Relaxed structures: BaCuSn3

In BaCuSn3, every Sn atom was replaced by Al, Ga or Ge. Each began in the structure of BaCuSn3, and the atoms and the lattice relaxed within its symmetry.

BaCuSn3 (I4mm), relaxed in optPBE-vdW (VASP):
{"group": "I4mm", "cell": {"a": 5.014, "c": 11.118}, "sites": [["Ba", "2a", 0, 0, 0.0004], ["Cu", "2a", 0, 0, 0.6499], ["Sn", "2a", 0, 0, 0.4109], ["Sn", "4b", 0, 0.5, 0.2488]]}

BaCuSn3 (I4mm), relaxed in r2SCAN+SOC (our DFT code):
{"group": "I4mm", "cell": {"a": 4.942, "c": 11.009}, "sites": [["Ba", "2a", 0, 0, 0.0003], ["Cu", "2a", 0, 0, 0.6497], ["Sn", "2a", 0, 0, 0.4105], ["Sn", "4b", 0, 0.5, 0.2491]]}

BaCuAl3 (I4mm), relaxed in PBEsol (our DFT code):
{"group": "I4mm", "cell": {"a": 4.385, "c": 11.074}, "sites": [["Al", "2a", 0, 0, 0.4026], ["Al", "4b", 0, 0.5, 0.2539], ["Ba", "2a", 0, 0, 0.0098], ["Cu", "2a", 0, 0, 0.6384]]}

BaCuAl3 (I4mm), relaxed in optPBE-vdW (VASP):
{"group": "I4mm", "cell": {"a": 4.445, "c": 11.358}, "sites": [["Al", "2a", 0, 0, 0.3987], ["Al", "4b", 0, 0.5, 0.2554], ["Ba", "2a", 0, 0, 0.0112], ["Cu", "2a", 0, 0, 0.6381]]}

BaCuAl3 (I4mm), relaxed in r2SCAN+SOC (our DFT code):
{"group": "I4mm", "cell": {"a": 4.403, "c": 11.335}, "sites": [["Al", "2a", 0, 0, 0.3986], ["Al", "4b", 0, 0.5, 0.2547], ["Ba", "2a", 0, 0, 0.0117], ["Cu", "2a", 0, 0, 0.6391]]}

BaCuGa3 (I4mm), relaxed in optPBE-vdW (VASP):
{"group": "I4mm", "cell": {"a": 4.5, "c": 10.994}, "sites": [["Ba", "2a", 0, 0, 0.0103], ["Cu", "2a", 0, 0, 0.6389], ["Ga", "2a", 0, 0, 0.3997], ["Ga", "4b", 0, 0.5, 0.2549]]}

BaCuGa3 (I4mm), relaxed in r2SCAN+SOC (our DFT code):
{"group": "I4mm", "cell": {"a": 4.419, "c": 10.889}, "sites": [["Ba", "2a", 0, 0, 0.0101], ["Cu", "2a", 0, 0, 0.6403], ["Ga", "2a", 0, 0, 0.3982], ["Ga", "4b", 0, 0.5, 0.255]]}

BaCuGe3 (I4mm), relaxed in optPBE-vdW (VASP):
{"group": "I4mm", "cell": {"a": 4.626, "c": 10.321}, "sites": [["Ba", "2a", 0, 0, 0.0051], ["Cu", "2a", 0, 0, 0.6474], ["Ge", "2a", 0, 0, 0.3967], ["Ge", "4b", 0, 0.5, 0.2548]]}

BaCuGa3 (I4mm), held on the lattice of BaCuSn3, relaxed in r2SCAN (our DFT code):
{"group": "I4mm", "cell": {"a": 4.945, "c": 11.014}, "sites": [["Ba", "2a", 0, 0, 0.007], ["Cu", "2a", 0, 0, 0.6555], ["Ga", "2a", 0, 0, 0.3919], ["Ga", "4b", 0, 0.5, 0.2521]]}

BaCuGa3 (I4mm), held on the lattice of BaCuSn3, relaxed in PBEsol (our DFT code):
{"group": "I4mm", "cell": {"a": 4.893, "c": 10.853}, "sites": [["Ba", "2a", 0, 0, 0.0063], ["Cu", "2a", 0, 0, 0.6513], ["Ga", "2a", 0, 0, 0.3979], ["Ga", "4b", 0, 0.5, 0.2516]]}

BaCuGa3 (I4mm), held on the lattice of BaCuSn3, relaxed in optPBE-vdW (VASP):
{"group": "I4mm", "cell": {"a": 5.014, "c": 11.118}, "sites": [["Ba", "2a", 0, 0, 0.0076], ["Cu", "2a", 0, 0, 0.6497], ["Ga", "2a", 0, 0, 0.3964], ["Ga", "4b", 0, 0.5, 0.2525]]}

BaCuGa3 (I4mm), held on the lattice of BaCuSn3, relaxed in r2SCAN+SOC (our DFT code):
{"group": "I4mm", "cell": {"a": 4.942, "c": 11.009}, "sites": [["Ba", "2a", 0, 0, 0.0071], ["Cu", "2a", 0, 0, 0.6548], ["Ga", "2a", 0, 0, 0.3926], ["Ga", "4b", 0, 0.5, 0.2521]]}
